Relaxed structures: InScO3

One point defect at a time was put into InScO3: In-on-Sc antisite; O interstitial; Sc interstitial. The perfect cell has 30 atoms. Its lattice was held, and the atoms relaxed.

InScO3 (P63/mmc), relaxed in PBE (Quantum ESPRESSO):
{"group": "P6_3/mmc", "cell": {"a": 3.458, "c": 12.687}, "sites": [["In", "2a", 0, 0, 0], ["O", "2b", 0, 0, 0.25], ["O", "4f", "1/3", "2/3", 0.5821], ["Sc", "2d", "1/3", "2/3", 0.75]]}

A neutral In-on-Sc antisite in InScO3 (P63/mmc), 30-atom cell, relaxed in PBE (Quantum ESPRESSO):
{"group": "P-62m", "cell": {"a": 5.989, "c": 12.687}, "sites": [["In", "1a", 0, 0, 0], ["In", "6i", 0, 0.6648, 0.2507], ["O", "2e", 0, 0, 0.17], ["O", "3f", 0, 0.6565, 0], ["O", "3g", 0, 0.6661, 0.5], ["O", "4h", "1/3", "2/3", 0.1691], ["O", "6i", 0, 0.332, 0.3325], ["Sc", "2c", "1/3", "2/3", 0], ["Sc", "3g", 0, 0.333, 0.5]]}

A neutral O interstitial in InScO3 (P63/mmc), 30-atom cell, relaxed in PBE (Quantum ESPRESSO):
31
Lattice="5.1866 -2.9945 0 0 -5.989 0 0 0 -12.6867" pbc="T T T"
In 0.058 -5.933 -12.646
In 3.552 -5.935 -12.569
In 1.807 -2.972 -12.646
O 1.794 -6.949 -11.686
O 0.113 -3.972 -11.636
O 3.532 -3.905 -11.636
O 3.599 -5.908 -9.761
Sc 1.793 -6.95 -9.638
O 0.063 -5.929 -9.547
Sc 3.539 -3.951 -9.454
Sc 0.076 -3.943 -9.454
O 1.812 -2.97 -9.547
O 2.42 -6.588 -7.759
O 1.192 -1.308 -7.388
O 0.06 -3.997 -7.291
O 3.484 -3.939 -7.291
In 5.114 -8.917 -6.21
In 1.75 -3.091 -6.21
In 3.602 -5.906 -6.123
O 3.399 -7.936 -5.236
O 1.742 -5.067 -5.236
O 0.049 -1.968 -5.154
Sc 3.482 -7.959 -3.069
O 0.019 -5.957 -3.121
O 3.502 -5.963 -3.143
Sc 1.764 -4.983 -3.069
O 1.766 -2.994 -3.121
Sc 0.041 -1.973 -3.049
O 3.518 -7.925 -1.002
O 1.812 -4.969 -1.002
O 0.06 -1.962 -0.979

A neutral Sc interstitial in InScO3 (P63/mmc), 30-atom cell, spin-polarized, relaxed in PBE (Quantum ESPRESSO):
31
Lattice="5.1866 -2.9945 0 0 -5.989 0 0 0 -12.6867" pbc="T T T"
In 5.147 -8.956 -12.678
In 1.768 -2.967 -12.678
O 1.766 -6.948 -11.717
O 5.15 -6.948 -11.717
O 3.458 -4.026 -11.655
O 1.753 -3.012 -9.76
O 5.163 -3.012 -9.76
Sc 0.082 -4.022 -9.711
Sc 1.647 -1.028 -9.711
Sc 3.458 -4.02 -9.538
O 3.458 -6.096 -9.239
O 0.299 -4.231 -7.563
O 3.458 -3.341 -7.58
O 1.43 -1.237 -7.563
Sc 3.458 -7.283 -7.427
In 0.157 -6.056 -6.263
In 1.572 -3.062 -6.263
In 3.458 -5.439 -5.526
O 3.458 -2.095 -5.323
O 1.346 -4.762 -5.023
O 0.383 -1.767 -5.023
O 3.458 -5.884 -3.272
Sc 3.458 -7.958 -3.189
O 5.143 -8.945 -2.951
Sc 1.666 -4.926 -2.97
O 1.772 -2.956 -2.951
Sc 0.063 -1.931 -2.97
O 3.458 -7.915 -1.042
O 1.725 -4.97 -0.948
O 0.004 -1.975 -0.948
In 3.458 -5.968 -0.025
